Relaxed structures: WGeSi

The outermost plane of Ge on both faces of a (010) film of WGeSi was replaced by C, Pd or Pt. The film has 12 atoms in its cell. They relaxed, at the in-plane lattice that an earlier step gave it.

A (010) film of WGeSi, about 8 Å thick ({001} on the underlying tetragonal axes), with Pt for the outermost Ge, relaxed in PBE (VASP):
12
Lattice="4.6483 0 0 0 4.6545 0 0 0 20.198" pbc="T T F"
Pt 3.486 2.327 6.567
Si 1.162 0 6.835
W 3.486 0 8.081
W 1.162 2.327 8.178
Si 3.486 2.327 9.344
Ge 1.162 0 9.429
Ge 3.486 0 10.769
Si 1.162 2.327 10.854
W 3.486 2.327 12.02
W 1.162 0 12.117
Si 3.486 0 13.363
Pt 1.162 2.327 13.631
